Relaxed structures: W3Mo2N5

The amount of Ta in W3Mo2N5 was varied, by putting it in place of one W atom (site 3 of 3) in cells of 30 and 20 atoms. In each cell the atoms and the lattice relaxed.

Ta substituting for W (site 3 of 3) in W3Mo2N5 (Cm), 11.1% Ta, relaxed in r2SCAN:
30
Lattice="3.7803 -4.2963 0.012 -3.7803 -4.2963 -0.012 3.3126 0 -9.4063" pbc="T T T"
N 3.835 -4.296 -8.759
N 3.816 -7.163 -8.729
N 3.816 -1.43 -8.729
Mo 2.223 -5.739 -8.512
Mo 6.006 -4.296 -8.462
Mo 2.223 -2.854 -8.512
N 1.632 -4.296 -6.863
N 1.618 -7.147 -6.832
N 1.618 -1.446 -6.832
W 0.039 -5.713 -6.604
Ta 3.811 -4.296 -6.597
W 0.039 -2.879 -6.604
N 3.283 -5.729 -5.022
N -0.512 -4.296 -5.023
N 3.283 -2.864 -5.022
W 1.656 -7.151 -4.699
W 1.638 -4.296 -4.706
W 1.656 -1.442 -4.699
N 1.124 -5.722 -3.161
N -2.646 -4.296 -3.185
N 1.124 -2.871 -3.161
W 3.281 -5.726 -2.797
W -0.516 -4.296 -2.811
W 3.281 -2.866 -2.797
N -1.023 -5.728 -1.316
N 2.77 -4.296 -1.307
N -1.023 -2.865 -1.316
Mo 1.1 -5.731 -0.921
Mo -2.686 -4.296 -0.906
Mo 1.1 -2.862 -0.921

Ta substituting for W (site 3 of 3) in W3Mo2N5 (Cm), 11.1% Ta, relaxed in PBEsol:
30
Lattice="3.7629 -4.2782 0.0165 -3.7629 -4.2782 -0.0165 3.286 0 -9.3478" pbc="T T T"
N 3.797 -7.132 -8.685
N 3.806 -4.278 -8.708
N 3.797 -1.424 -8.685
Mo 2.206 -5.713 -8.453
Mo 2.206 -2.844 -8.453
Mo 5.973 -4.278 -8.412
N 1.619 -7.117 -6.805
N 1.625 -4.278 -6.832
N 1.619 -1.439 -6.805
W 0.036 -5.691 -6.57
Ta 3.793 -4.278 -6.556
W 0.036 -2.865 -6.57
N 3.263 -5.707 -4.99
N -0.515 -4.278 -4.994
N 3.263 -2.85 -4.99
W 1.643 -7.121 -4.67
W 1.629 -4.278 -4.677
W 1.643 -1.436 -4.67
N -2.651 -4.278 -3.159
N 1.108 -5.699 -3.135
N 1.108 -2.857 -3.135
W 3.255 -5.703 -2.774
W -0.519 -4.278 -2.793
W 3.255 -2.854 -2.774
N -1.033 -5.704 -1.295
N 2.737 -4.278 -1.278
N -1.033 -2.853 -1.295
Mo 1.089 -5.704 -0.915
Mo -2.676 -4.278 -0.916
Mo 1.089 -2.852 -0.915

Ta substituting for W (site 3 of 3) in W3Mo2N5 (Cm), 16.7% Ta, relaxed in r2SCAN:
20
Lattice="-3.7837 1.4341 -0.0103 3.784 4.303 0.0121 -0.465 -1.4371 -9.4213" pbc="T T T"
N 0.029 -0.006 -8.776
N 0.027 2.875 -8.721
Mo -1.57 1.445 -8.499
Mo 2.201 2.864 -8.54
N -2.162 -0.01 -6.851
N 1.62 1.441 -6.845
Ta 0.029 -0.005 -6.617
W 0.037 2.861 -6.592
N -0.499 1.429 -5.032
N -0.497 4.3 -5.026
W -2.124 0.002 -4.699
W 1.651 1.431 -4.712
N -2.642 1.444 -3.182
N 1.136 2.858 -3.161
W -0.501 1.438 -2.813
W -0.49 4.296 -2.813
N -1.019 2.872 -1.316
N 2.798 4.295 -1.322
Mo -2.665 1.357 -0.926
Mo 1.1 2.943 -0.891

Ta substituting for W (site 3 of 3) in W3Mo2N5 (Cm), 16.7% Ta, relaxed in PBEsol:
20
Lattice="-3.7623 1.4276 -0.019 3.7633 4.2855 0.021 -0.4846 -1.4316 -9.3682" pbc="T T T"
N 0.02 -0.004 -8.728
N 0.034 2.854 -8.694
Mo -1.567 1.438 -8.464
Mo 2.194 2.841 -8.456
N -2.146 -0.01 -6.838
N 1.618 1.436 -6.811
Ta 0.024 -0.002 -6.577
W 0.029 2.853 -6.563
N -0.506 1.428 -5.005
N -0.502 4.281 -5
W 1.636 1.435 -4.673
W 1.638 4.278 -4.664
N -2.646 1.43 -3.164
N 1.108 2.852 -3.13
W -0.516 1.428 -2.792
W -0.506 4.283 -2.789
N -1.038 2.857 -1.296
N 2.741 4.281 -1.277
Mo -2.674 1.4 -0.93
Mo 1.08 2.885 -0.908
